Orthorhombic HfZrO2Se2 from first principles

The starting structure is that of ZrO2 (P4_2/nmc), with half of the Zr replaced by Hf and half of the O replaced by Se in one ordered arrangement.

Method
PBEsol: plane-wave DFT (VASP), gave the structure
G0W0@PBE: many-body GW (VASP), at the PBEsol geometry
MACE-MPA-0: machine-learned potential, relaxed for itself
rSCAN: meta-GGA DFT (VASP), relaxed for itself

Computing times, on virtual CPUs of a shared Intel Xeon server
Method | k-points | One run
PBEsol (VASP) | 6×6×3 | not given
rSCAN (VASP) | 6×6×3 | not given
HSE06@PBE (GPAW) | 4×4×2 | 2.6 min on 2 CPUs
G0W0@PBE (VASP) | 3×3×2 | not given
MACE-MPA-0 | n/a | under 1 s on 1 CPU
One run is the wall time to compute the 6-atom cell from scratch, at fixed geometry with those k-points, plus any analysis of its bands, orbitals and charges, which differs between methods.

The G0W0@PBE gap is rough, as its k-mesh is coarse.

Structure
The crystal is orthorhombic, Pmm2 (No. 25), with a = 3.930 Å, b = 3.943 Å, c = 7.564 Å. Its sites are O 1c (1/2, 0, 0.601), 1c (1/2, 0, 0.095); Se 1b (0, 1/2, 0.326), 1b (0, 1/2, 0.831); Zr 1d (1/2, 1/2, 0.573); Hf 1a (0, 0, 0.073). Hf has 2 O at 1.97 and 4 Se at 2.69 to 2.75 Å; Zr has 2 O at 1.98 and 4 Se at 2.71 to 2.77 Å.

Properties
Property | PBEsol | G0W0@PBE | MACE-MPA-0 | rSCAN
Band gap (eV) | 0.65 | 1.62 | n/a | 1.04
Formation energy (eV/atom) | −2.222 | n/a | −2.183 | −2.479
Volume per atom (Å³) | 19.53 | n/a | 20.36 | 19.82
Harmonic-mean electron mass (m_e) | 0.214 | n/a | n/a | 0.279
Harmonic-mean hole mass (m_e) | 0.43 | n/a | n/a | 0.43
Highest TO phonon at Γ (cm⁻¹) | 474 | n/a | 404 | n/a

In PBEsol the gap is direct; the valence edge is mainly Se p and O p; the conduction edge is mainly Zr d and Hf d.

Stability
At 0 K, PBEsol finds a vibration that is very soft or unstable, though local-orbital PBEsol in the program CP2K finds no imaginary vibration at the zone centre.